Computed properties of K2La2BiSb (Pmm2)

K2La2BiSb was derived from KLaBi (Imm2; itself made from Ba2Bi by substitution) by making a 2 + 2 superlattice of Bi and Sb (001) planes ({001} on the underlying tetragonal axes).

How was it computed?
VASP relaxed the cell in PBEsol, with PBE PAW potentials (K_sv, Sb, La, Bi_d), a 450 eV cutoff, Gaussian smearing of 0.1 eV. A copy was also relaxed with the machine-learned potential MACE-MPA-0.

Computing times, on virtual CPUs of a shared server
Method | k-points | One run
PBEsol (VASP) | 6×6×2 | 4.2 min on 8 CPUs
MACE-MPA-0 | n/a | under 1 s on 1 CPU
One run is the wall time to compute the 12-atom cell from scratch, at fixed geometry with those k-points, plus any analysis of its bands, orbitals and charges, which differs between methods.

The density of states is a broadened average over interpolated bands, and can be 20% or more from the value at the Fermi level itself. The k-mesh alone can make changes of about 3% in the density of states, so its trend here is hardly resolved.

What does the calculation predict?
Property | Method and value
Formation energy (eV/atom) | PBEsol gives −0.448, MACE-MPA-0 gives −0.472
Volume per atom (Å³) | PBEsol gives 35.56, MACE-MPA-0 gives 36.39
Bulk modulus (GPa) | MACE-MPA-0 gives 31
Density of states within 0.4 eV of E_F (states/eV per atom) | PBEsol gives 0.67

It has no band gap in PBEsol.

What is known of its stability?
At 0 K, MACE-MPA-0 finds it unstable, with imaginary vibration in a supercell of 48 atoms (down to 26i cm⁻¹).

Where are the atoms?
The crystal is orthorhombic (Pmm2). Its primitive cell in extended XYZ format, in Å:
12
Lattice="4.6995 0 0 0 5.145 0 0 0 17.6459" pbc="T T T"
K 0 2.572 0.037
K 2.35 0 8.885
K 2.35 2.572 3.151
K 0 0 11.882
La 0 0 5.657
La 2.35 2.572 14.372
La 2.35 0 0.052
La 0 2.572 8.883
Sb 2.35 2.572 6.498
Sb 2.35 2.572 11.17
Bi 0 0 15.248
Bi 0 0 2.396